Relaxed structures: Cr5Sn

Superlattices of Cr5Sn and Cr5Ge were built with (001) interfaces. Each has n planes of Sn and then n of Ge, and n was varied. Indices refer to the conventional cell of the ordered crystal (Cmmm). On the cubic axes of the simpler crystal in which Sn and Cr aren't told apart, (001) is of the type {110}. Each stands free: its atoms and lattice relaxed, so the two kinds of layer share one in-plane lattice. The two pure crystals are given unstrained, in the same structure.

Cr10SnGe (Cmmm), 1 + 1 superlattice, relaxed in PBEsol (Quantum ESPRESSO):
{"group": "Cmmm", "cell": {"a": 4.042, "b": 8.775, "c": 8.137}, "sites": [["Cr", "4i", 0, 0.1816, 0], ["Cr", "4j", 0, 0.1748, 0.5], ["Cr", "4k", 0, 0, 0.2565], ["Cr", "8n", 0, 0.3238, 0.2568], ["Ge", "2c", 0, 0.5, 0.5], ["Sn", "2b", 0, 0.5, 0]]}
